Relaxed structures: Ni2AlO4

One point defect at a time was put into Ni2AlO4: Al vacancy; Ni vacancy; B interstitial. The perfect cell has 28 atoms. Its lattice was held, and the atoms relaxed.

A neutral Al vacancy in Ni2AlO4 (I41/amd), 28-atom cell, spin-polarized, relaxed in r2SCAN:
{"group": "C2", "cell": {"a": 8.089, "b": 8.089, "c": 8.087, "beta": 90.0}, "sites": [["Al", "2b", 0, 0.4997, 0.5], ["Al", "4c", 0.25, 0.7498, 0.7523], ["Ni", "4c", 0.1264, 0.6263, 0.1314], ["Ni", "4c", 0.1265, 0.3733, 0.8687], ["Ni", "4c", 0.1277, 0.1275, 0.6198], ["Ni", "4c", 0.1277, 0.8719, 0.3801], ["O", "4c", 0.1182, 0.6182, 0.8758], ["O", "4c", 0.1185, 0.3815, 0.1242], ["O", "4c", 0.1214, 0.1214, 0.3806], ["O", "4c", 0.1214, 0.878, 0.6191], ["O", "4c", 0.1296, 0.6291, 0.3828], ["O", "4c", 0.1297, 0.3704, 0.6173], ["O", "4c", 0.1422, 0.8572, 0.1542], ["O", "4c", 0.1426, 0.1422, 0.846]]}

A neutral Al vacancy in Ni2AlO4 (I41/amd), 28-atom cell, spin-polarized, relaxed in PBEsol:
{"group": "C2", "cell": {"a": 8.067, "b": 8.067, "c": 8.064, "beta": 90.0}, "sites": [["Al", "2b", 0, 0.4992, 0.5], ["Al", "4c", 0.2497, 0.75, 0.7533], ["Ni", "4c", 0.1269, 0.8728, 0.3785], ["Ni", "4c", 0.127, 0.1268, 0.6215], ["Ni", "4c", 0.1271, 0.6268, 0.1305], ["Ni", "4c", 0.1272, 0.3726, 0.8696], ["O", "4c", 0.1174, 0.6172, 0.8778], ["O", "4c", 0.1175, 0.3824, 0.1222], ["O", "4c", 0.1201, 0.8794, 0.62], ["O", "4c", 0.121, 0.1212, 0.3803], ["O", "4c", 0.1299, 0.6293, 0.381], ["O", "4c", 0.1309, 0.3692, 0.6186], ["O", "4c", 0.1429, 0.8566, 0.1523], ["O", "4c", 0.1431, 0.1427, 0.8477]]}

A neutral Ni vacancy in Ni2AlO4 (I41/amd), 28-atom cell, spin-polarized, relaxed in r2SCAN:
{"group": "P2/m", "cell": {"a": 5.72, "b": 5.72, "c": 8.087, "beta": 90.0}, "sites": [["Al", "2m", 0.2673, 0, 0.3803], ["Al", "2n", 0.2324, 0.5, 0.1118], ["Ni", "1a", 0, 0, 0], ["Ni", "1f", 0, 0.5, 0.5], ["Ni", "1h", 0.5, 0.5, 0.5], ["Ni", "4o", 0.2541, 0.2474, 0.7534], ["O", "2m", 0.016, 0, 0.2495], ["O", "2m", 0.4697, 0, 0.7394], ["O", "2n", 0.0282, 0.5, 0.751], ["O", "2n", 0.4836, 0.5, 0.2436], ["O", "4o", 0.2268, 0.2415, 0.9846], ["O", "4o", 0.2561, 0.2574, 0.5139]]}

A neutral Ni vacancy in Ni2AlO4 (I41/amd), 28-atom cell, spin-polarized, relaxed in PBEsol:
{"group": "P2/m", "cell": {"a": 5.704, "b": 5.704, "c": 8.064, "beta": 90.0}, "sites": [["Al", "2m", 0.2677, 0, 0.3811], ["Al", "2n", 0.2309, 0.5, 0.1108], ["Ni", "1a", 0, 0, 0], ["Ni", "1f", 0, 0.5, 0.5], ["Ni", "1h", 0.5, 0.5, 0.5], ["Ni", "4o", 0.254, 0.2478, 0.7531], ["O", "2m", 0.0133, 0, 0.2505], ["O", "2m", 0.4687, 0, 0.7382], ["O", "2n", 0.0289, 0.5, 0.7488], ["O", "2n", 0.4855, 0.5, 0.2448], ["O", "4o", 0.2274, 0.2399, 0.9843], ["O", "4o", 0.2553, 0.2618, 0.5139]]}

A neutral B interstitial in Ni2AlO4 (I41/amd), 28-atom cell, spin-polarized, relaxed in r2SCAN:
{"group": "C2", "cell": {"a": 8.089, "b": 8.089, "c": 8.087, "beta": 90.0}, "sites": [["Al", "2a", 0, 0.5045, 0], ["Al", "2b", 0, 0.0461, 0.5], ["Al", "4c", 0.2453, 0.7569, 0.2442], ["B", "2b", 0, 0.7695, 0.5], ["Ni", "4c", 0.1198, 0.1333, 0.1169], ["Ni", "4c", 0.1252, 0.3811, 0.3766], ["Ni", "4c", 0.1261, 0.878, 0.8756], ["Ni", "4c", 0.1426, 0.6, 0.6514], ["O", "4c", 0.1048, 0.6574, 0.3928], ["O", "4c", 0.1055, 0.8781, 0.6012], ["O", "4c", 0.1182, 0.8843, 0.1238], ["O", "4c", 0.1228, 0.3678, 0.623], ["O", "4c", 0.1278, 0.1204, 0.8659], ["O", "4c", 0.1279, 0.1412, 0.3641], ["O", "4c", 0.1286, 0.3826, 0.1293], ["O", "4c", 0.131, 0.6351, 0.8844]]}

A neutral B interstitial in Ni2AlO4 (I41/amd), 28-atom cell, spin-polarized, relaxed in PBEsol:
{"group": "C2", "cell": {"a": 8.067, "b": 8.067, "c": 8.064, "beta": 90.0}, "sites": [["Al", "2a", 0, 0.504, 0], ["Al", "2b", 0, 0.0506, 0.5], ["Al", "4c", 0.2446, 0.7565, 0.2433], ["B", "2b", 0, 0.7705, 0.5], ["Ni", "4c", 0.119, 0.1331, 0.1152], ["Ni", "4c", 0.1264, 0.381, 0.377], ["Ni", "4c", 0.1266, 0.8766, 0.8734], ["Ni", "4c", 0.142, 0.5965, 0.6528], ["O", "4c", 0.1045, 0.6589, 0.3923], ["O", "4c", 0.106, 0.882, 0.6006], ["O", "4c", 0.1172, 0.8845, 0.1212], ["O", "4c", 0.1202, 0.3655, 0.6213], ["O", "4c", 0.1275, 0.1184, 0.8664], ["O", "4c", 0.1291, 0.3822, 0.1306], ["O", "4c", 0.1299, 0.1423, 0.3597], ["O", "4c", 0.1326, 0.636, 0.8847]]}
